Relaxed structures: Ga6AsSb5

In Ga6AsSb5, one Ga atom in 18 (site 6 of 6) was replaced by Al or Si. All runs used one cell of 36 atoms, in which the atoms and the lattice relaxed.

Al substituting for Ga (site 6 of 6) in Ga6AsSb5 (Cm), 1 in 18, relaxed in r2SCAN:
36
Lattice="-2.799 0 9.8066 7.9584 -6.4136 0.006 7.9584 6.4136 0.006" pbc="T T T"
Ga 12.227 -2.141 0.522
Ga 4.26 0 0.522
Ga 12.227 2.141 0.522
Ga 8.495 -4.277 1.138
Al 8.498 0 1.131
Ga 8.495 4.277 1.138
Sb 9.914 -2.146 1.808
Sb 1.942 0 1.798
Sb 9.914 2.146 1.808
Sb 6.136 -4.276 2.365
Sb 6.13 0 2.371
Sb 6.136 4.276 2.365
Ga 5.874 -2.14 3.897
Ga 13.836 0 3.901
Ga 5.874 2.14 3.897
Ga 10.374 -2.14 4.43
Ga 2.412 0 4.421
Ga 10.374 2.14 4.43
As 3.651 -2.14 5.045
As 3.651 2.14 5.045
As 11.612 0 5.053
Sb 7.945 -2.141 5.571
Sb -0.015 0 5.567
Sb 7.945 2.141 5.571
Ga 7.705 -4.276 7.088
Ga 7.708 0 7.08
Ga 7.705 4.276 7.088
Ga 4.013 -2.139 7.497
Ga 11.973 0 7.509
Ga 4.013 2.139 7.497
Sb 5.354 -4.275 8.292
Sb 5.353 0 8.276
Sb 5.354 4.275 8.292
Sb 1.709 -2.135 8.814
Sb 9.665 0 8.82
Sb 1.709 2.135 8.814

Al substituting for Ga (site 6 of 6) in Ga6AsSb5 (Cm), 1 in 18, relaxed in PBEsol:
36
Lattice="-2.7778 0 9.7993 7.9285 -6.3806 0.0147 7.9285 6.3806 0.0147" pbc="T T T"
Ga 4.249 0 0.54
Ga 12.189 -2.13 0.55
Ga 12.189 2.13 0.55
Ga 8.456 -4.255 1.131
Al 8.461 0 1.125
Ga 8.456 4.255 1.131
Sb 9.874 -2.137 1.815
Sb 1.929 0 1.796
Sb 9.874 2.137 1.815
Sb 6.122 -4.254 2.379
Sb 6.113 0 2.384
Sb 6.122 4.254 2.379
Ga 5.861 -2.129 3.919
Ga 13.795 0 3.932
Ga 5.861 2.129 3.919
Ga 10.34 -2.129 4.43
Ga 2.407 0 4.413
Ga 10.34 2.129 4.43
As 3.634 -2.129 5.04
As 3.634 2.129 5.04
As 11.567 0 5.054
Sb 7.924 -2.13 5.581
Sb -0.007 0 5.57
Sb 7.924 2.13 5.581
Ga 7.688 -4.254 7.107
Ga 7.692 0 7.099
Ga 7.688 4.254 7.107
Ga 4.001 -2.129 7.48
Ga 11.931 0 7.498
Ga 4.001 2.129 7.48
Sb 5.337 -4.254 8.288
Sb 5.336 0 8.27
Sb 5.337 4.254 8.288
Sb 1.72 -2.124 8.816
Sb 9.647 0 8.831
Sb 1.72 2.124 8.816

Si substituting for Ga (site 6 of 6) in Ga6AsSb5 (Cm), 1 in 18, relaxed in r2SCAN:
36
Lattice="-2.7527 0 9.8298 7.9279 -6.4338 0.035 7.9279 6.4338 0.035" pbc="T T T"
Ga 4.271 0 0.514
Ga 12.179 -2.131 0.571
Ga 12.179 2.131 0.571
Ga 8.45 -4.296 1.145
Si 8.495 0 1.149
Ga 8.45 4.296 1.145
Sb 1.955 0 1.82
Sb 9.847 -2.133 1.86
Sb 9.847 2.133 1.86
Sb 6.109 -4.3 2.401
Sb 6.157 0 2.379
Sb 6.109 4.3 2.401
Ga 5.897 -2.159 3.933
Ga 5.897 2.159 3.933
Ga 13.811 0 3.976
Ga 2.439 0 4.448
Ga 10.366 -2.132 4.502
Ga 10.366 2.132 4.502
As 3.659 -2.138 5.067
As 11.584 0 5.112
As 3.659 2.138 5.067
Sb 7.935 -2.144 5.635
Sb 0.013 0 5.585
Sb 7.935 2.144 5.635
Ga 7.705 -4.295 7.13
Ga 7.702 0 7.15
Ga 7.705 4.295 7.13
Ga 4.013 -2.168 7.535
Ga 4.013 2.168 7.535
Ga 11.952 0 7.563
Sb 5.354 -4.297 8.327
Sb 5.354 4.297 8.327
Sb 5.333 0 8.355
Sb 1.714 -2.156 8.857
Sb 9.653 0 8.891
Sb 1.714 2.156 8.857

Si substituting for Ga (site 6 of 6) in Ga6AsSb5 (Cm), 1 in 18, relaxed in PBEsol:
36
Lattice="-2.7354 0 9.7988 7.8939 -6.4131 0.0393 7.8939 6.4131 0.0393" pbc="T T T"
Ga 4.255 0 0.51
Ga 12.127 -2.124 0.576
Ga 12.127 2.124 0.576
Ga 8.411 -4.283 1.147
Ga 8.411 4.283 1.147
Si 8.459 0 1.153
Sb 1.947 0 1.815
Sb 9.803 -2.129 1.861
Sb 9.803 2.129 1.861
Sb 6.08 -4.287 2.401
Sb 6.128 0 2.375
Sb 6.08 4.287 2.401
Ga 5.877 -2.151 3.923
Ga 5.877 2.151 3.923
Ga 13.756 0 3.974
Ga 2.433 0 4.432
Ga 10.326 -2.126 4.492
Ga 10.326 2.126 4.492
As 3.644 -2.13 5.052
As 11.534 0 5.102
As 3.644 2.13 5.052
Sb 7.904 -2.136 5.622
Sb 0.018 0 5.567
Sb 7.904 2.136 5.622
Ga 7.677 -4.281 7.112
Ga 7.673 0 7.136
Ga 7.677 4.281 7.112
Ga 4.004 -2.162 7.513
Ga 11.907 0 7.544
Ga 4.004 2.162 7.513
Sb 5.336 -4.285 8.308
Sb 5.312 0 8.34
Sb 5.336 4.285 8.308
Sb 1.714 -2.151 8.83
Sb 1.714 2.151 8.83
Sb 9.62 0 8.871
